Relaxed structures: LaCuGa3

In LaCuGa3, a fraction x of the Ga atoms was replaced by Al. Every composition used one cell of 10 atoms with 6 of these sites, and the atoms and the lattice relaxed.

LaCuGa3 (Fmm2), relaxed in PBEsol (our DFT code):
{"group": "Fmm2", "cell": {"a": 6.001, "b": 6.007, "c": 10.307}, "sites": [["Cu", "4a", 0, 0, 0.3731], ["Ga", "4a", 0, 0, 0.6044], ["Ga", "8b", 0.25, 0.25, 0.2584], ["La", "4a", 0, 0, 0.0086]]}

LaCuGa3 (Fmm2), relaxed in HISS (our DFT code):
{"group": "Fmm2", "cell": {"a": 6.013, "b": 6.026, "c": 10.528}, "sites": [["Cu", "4a", 0, 0, 0.3751], ["Ga", "4a", 0, 0, 0.6056], ["Ga", "8b", 0.25, 0.25, 0.2574], ["La", "4a", 0, 0, 0.0074]]}

LaCuAlGa2 (Fmm2), relaxed in PBEsol (our DFT code):
{"group": "Fmm2", "cell": {"a": 6.043, "b": 6.045, "c": 10.275}, "sites": [["Al", "4a", 0, 0, 0.3935], ["Cu", "4a", 0, 0, 0.6258], ["Ga", "8b", 0.25, 0.25, 0.2417], ["La", "4a", 0, 0, 0.9944]]}

LaCuAlGa2 (Fmm2), relaxed in HSE06 (our DFT code):
{"group": "Fmm2", "cell": {"a": 6.088, "b": 6.089, "c": 10.468}, "sites": [["Al", "4a", 0, 0, 0.3931], ["Cu", "4a", 0, 0, 0.6245], ["Ga", "8b", 0.25, 0.25, 0.2425], ["La", "4a", 0, 0, 0.9945]]}

LaCuAl2Ga (Fmm2), relaxed in PBEsol (our DFT code):
{"group": "Fmm2", "cell": {"a": 5.951, "b": 5.972, "c": 10.613}, "sites": [["Al", "8b", 0.25, 0.25, 0.258], ["Cu", "4a", 0, 0, 0.3748], ["Ga", "4a", 0, 0, 0.602], ["La", "4a", 0, 0, 0.0102]]}

LaCuAl2Ga (Fmm2), relaxed in SG4 (VASP):
{"group": "Fmm2", "cell": {"a": 5.944, "b": 5.965, "c": 10.64}, "sites": [["Al", "8b", 0.25, 0.25, 0.2576], ["Cu", "4a", 0, 0, 0.3757], ["Ga", "4a", 0, 0, 0.6024], ["La", "4a", 0, 0, 0.0096]]}

LaCuAl2Ga (Fmm2), relaxed in r2SCAN (our DFT code):
{"group": "Fmm2", "cell": {"a": 5.99, "b": 6.011, "c": 10.714}, "sites": [["Al", "8b", 0.25, 0.25, 0.2577], ["Cu", "4a", 0, 0, 0.3745], ["Ga", "4a", 0, 0, 0.603], ["La", "4a", 0, 0, 0.01]]}

LaCuAl2Ga (Fmm2), relaxed in HISS (our DFT code):
{"group": "Fmm2", "cell": {"a": 5.966, "b": 5.989, "c": 10.82}, "sites": [["Al", "8b", 0.25, 0.25, 0.2568], ["Cu", "4a", 0, 0, 0.3763], ["Ga", "4a", 0, 0, 0.6035], ["La", "4a", 0, 0, 0.0096]]}

LaCuAl2Ga (Fmm2), relaxed in HSE06 (our DFT code):
{"group": "Fmm2", "cell": {"a": 5.991, "b": 6.013, "c": 10.789}, "sites": [["Al", "8b", 0.25, 0.25, 0.2573], ["Cu", "4a", 0, 0, 0.3753], ["Ga", "4a", 0, 0, 0.6029], ["La", "4a", 0, 0, 0.0101]]}

La2Cu2Al5Ga (Amm2), relaxed in PBEsol (our DFT code):
{"group": "Amm2", "cell": {"a": 6.009, "b": 5.987, "c": 10.58}, "sites": [["Al", "2a", 0, 0, 0.6017], ["Al", "8f", 0.2516, 0.2484, 0.2587], ["Cu", "2a", 0, 0, 0.3744], ["Cu", "2b", 0.5, 0, 0.8742], ["Ga", "2b", 0.5, 0, 0.1014], ["La", "2a", 0, 0, 0.0098], ["La", "2b", 0.5, 0, 0.5095]]}

La2Cu2Al5Ga (Amm2), relaxed in HSE06 (our DFT code):
{"group": "Amm2", "cell": {"a": 6.054, "b": 6.029, "c": 10.719}, "sites": [["Al", "2a", 0, 0, 0.603], ["Al", "8f", 0.2511, 0.2487, 0.2579], ["Cu", "2a", 0, 0, 0.375], ["Cu", "2b", 0.5, 0, 0.8741], ["Ga", "2b", 0.5, 0, 0.1024], ["La", "2a", 0, 0, 0.01], ["La", "2b", 0.5, 0, 0.5095]]}
